Crystal record: NaLiBe2Sb2 (P-3m1)

This crystal was modelled from NaLiBe2P2 (P-3m1) by replacing P by Sb.

How was it computed?
Quantum ESPRESSO relaxed the cell in PBEsol, with GBRV 1.5 ultrasoft PBEsol pseudopotentials, cutoffs of 40 Ry for the orbitals and 320 Ry for the density, and Gaussian smearing of 0.02 eV. That geometry also served for the hybrid HSE06 (VASP) and TASK (VASP). A copy was also relaxed with the machine-learned potential MACE-MPA-0.

Computing times, on virtual CPUs of a shared Intel Xeon server
Method | k-points | One run
PBEsol (Quantum ESPRESSO) | 8×8×3 | 1.7 min on 1 CPU
TASK (VASP) | 8×8×3 | not given
HSE06 (VASP) | 5×5×2 | not given
HSE12s (VASP) | 5×5×2 | not given
MACE-MPA-0 | n/a | under 1 s on 1 CPU
One run is the wall time to compute the 6-atom cell from scratch, at fixed geometry with those k-points, plus any analysis of its bands, orbitals and charges, which differs between methods.

Spin-orbit coupling is left out of the properties listed below, though the crystal holds Sb. TASK is a meta-GGA for band gaps, whose exchange depends strongly on the kinetic energy density, with LDA correlation.

Where are the atoms?
{"space_group": "P-3m1 (No. 164)", "abc_angstrom": [4.13, 4.13, 7.875], "angles": [90, 90, 120], "sites": [["Li", "1b", 0, 0, 0.5], ["Be", "2d", 0.3333, 0.6667, 0.3665], ["Na", "1a", 0, 0, 0], ["Sb", "2d", 0.6667, 0.3333, 0.2803]]}

Na has 6 Sb at 3.25 Å.

What does the calculation predict?
Band gap (eV): PBEsol gives 0.85, HSE06 gives 1.37, TASK gives 1.69
Formation energy (eV/atom): PBEsol gives −0.195, MACE-MPA-0 gives −0.193
Volume per atom (Å³): PBEsol gives 19.39, MACE-MPA-0 gives 19.58
Mean static permittivity: PBEsol gives 16.1
Bulk modulus (GPa): PBEsol gives 39, MACE-MPA-0 gives 46
Harmonic-mean electron mass (m_e): PBEsol gives 0.354

In PBEsol the gap is indirect; the valence edge is mainly Sb p. r2SCAN in the program GPAW has no result, as it relaxes the crystal to another structure.

What is known of its stability?
At 0 K, PBEsol finds no imaginary vibration at the zone centre.